Relaxed structures: CaZn3O4

The amount of N in CaZn3O4 was varied, by putting it in place of one O atom (next to 2 Ca and 2 Zn) in cells of 32, 16 and 8 atoms. In each cell the atoms and the lattice relaxed.

CaZn3O4 (Amm2), relaxed in PBEsol (Quantum ESPRESSO):
{"group": "Amm2", "cell": {"a": 3.365, "b": 7.837, "c": 8.207}, "sites": [["Ca", "2b", 0.5, 0, 0.816], ["O", "2a", 0, 0, 0.3118], ["O", "2a", 0, 0, 0.659], ["O", "4e", 0.5, 0.1919, 0.0177], ["Zn", "2b", 0.5, 0, 0.1853], ["Zn", "4d", 0, 0.1797, 0.4962]]}

N substituting for O (next to 2 Ca and 2 Zn) in CaZn3O4 (Amm2), 6.25% N, spin-polarized, relaxed in r2SCAN (VASP):
{"group": "Imm2", "cell": {"a": 7.88, "b": 13.444, "c": 8.33}, "sites": [["Ca", "4d", 0, 0.126, 0.1707], ["Ca", "4d", 0, 0.3743, 0.192], ["N", "2a", 0, 0, 0.3413], ["O", "2a", 0, 0, 0.6892], ["O", "2b", 0, 0.5, 0.3479], ["O", "2b", 0, 0.5, 0.6907], ["O", "4d", 0, 0.2443, 0.3424], ["O", "4d", 0, 0.2518, 0.6876], ["O", "8e", 0.1888, 0.3749, 0.9884], ["O", "8e", 0.1942, 0.1259, 0.9756], ["Zn", "4c", 0.1794, 0.5, 0.5069], ["Zn", "4c", 0.1799, 0, 0.5004], ["Zn", "4d", 0, 0.1253, 0.8099], ["Zn", "4d", 0, 0.3753, 0.8198], ["Zn", "8e", 0.1782, 0.2486, 0.5039]]}

N substituting for O (next to 2 Ca and 2 Zn) in CaZn3O4 (Amm2), 6.25% N, spin-polarized, relaxed in PBEsol (Quantum ESPRESSO):
{"group": "Imm2", "cell": {"a": 7.858, "b": 13.38, "c": 8.276}, "sites": [["Ca", "4d", 0, 0.1257, 0.1704], ["Ca", "4d", 0, 0.3744, 0.1924], ["N", "2a", 0, 0, 0.3404], ["O", "2a", 0, 0, 0.6883], ["O", "2b", 0, 0.5, 0.3475], ["O", "2b", 0, 0.5, 0.6909], ["O", "4d", 0, 0.2442, 0.3415], ["O", "4d", 0, 0.2518, 0.6874], ["O", "8e", 0.1879, 0.3752, 0.9897], ["O", "8e", 0.1935, 0.126, 0.9765], ["Zn", "4c", 0.1794, 0, 0.4977], ["Zn", "4c", 0.1797, 0.5, 0.5075], ["Zn", "4d", 0, 0.125, 0.8096], ["Zn", "4d", 0, 0.3752, 0.8201], ["Zn", "8e", 0.1787, 0.2485, 0.5038]]}

N substituting for O (next to 2 Ca and 2 Zn) in CaZn3O4 (Amm2), 12.5% N, spin-polarized, relaxed in r2SCAN (VASP):
16
Lattice="3.3476 -3.9526 4.1998 -3.3476 3.9526 4.1998 -3.3476 -3.9526 4.1998" pbc="T T T"
O 0 0 2.591
Zn 0 -1.412 4.179
O -1.673 -2.45 4.344
O 1.673 -2.45 4.344
O -3.348 0 5.512
N 0 0 5.496
Zn -1.673 -3.953 5.755
Zn 1.673 -3.953 5.755
O 0 -3.953 6.831
Ca -5.001 0 6.899
Ca -1.695 0 6.899
Zn 0 -5.365 8.362
Zn -3.348 -2.54 8.379
Zn 0 -2.541 8.362
O -5.02 -1.503 8.544
O -1.675 -1.503 8.544

N substituting for O (next to 2 Ca and 2 Zn) in CaZn3O4 (Amm2), 12.5% N, spin-polarized, relaxed in PBEsol (Quantum ESPRESSO):
16
Lattice="3.3304 -3.9442 4.1719 -3.3304 3.9442 4.1719 -3.3304 -3.9442 4.1719" pbc="T T T"
O 0 0 2.578
Zn 0 -1.406 4.173
O -1.663 -2.451 4.306
O 1.663 -2.451 4.306
O -3.33 0 5.478
N 0 0 5.465
Zn -1.668 -3.944 5.715
Zn 1.668 -3.944 5.715
O 0 -3.944 6.784
Ca -4.976 0 6.85
Ca -1.685 0 6.85
Zn 0 -5.354 8.303
Zn -3.33 -2.538 8.345
Zn 0 -2.534 8.303
O -4.994 -1.493 8.478
O -1.667 -1.493 8.478

N substituting for O (next to 2 Ca and 2 Zn) in CaZn3O4 (Amm2), 25% N, spin-polarized, relaxed in r2SCAN (VASP):
8
Lattice="3.3288 0 0 0 3.9692 4.2668 0 -3.9692 4.2668" pbc="T T T"
Zn 1.664 0 1.575
O 0 0 2.64
Zn 0 -1.409 4.243
Zn 0 1.409 4.243
O 1.664 -2.472 4.403
O 1.664 2.472 4.403
N 0 0 5.576
Ca 1.664 0 7.051

N substituting for O (next to 2 Ca and 2 Zn) in CaZn3O4 (Amm2), 25% N, spin-polarized, relaxed in PBEsol (Quantum ESPRESSO):
8
Lattice="3.2991 0 0 0 3.9681 4.2405 0 -3.9681 4.2405" pbc="T T T"
Zn 1.65 0 1.567
O 0 0 2.63
Zn 0 -1.408 4.231
Zn 0 1.408 4.231
O 1.65 -2.485 4.368
O 1.65 2.485 4.368
N 0 0 5.533
Ca 1.65 0 6.998
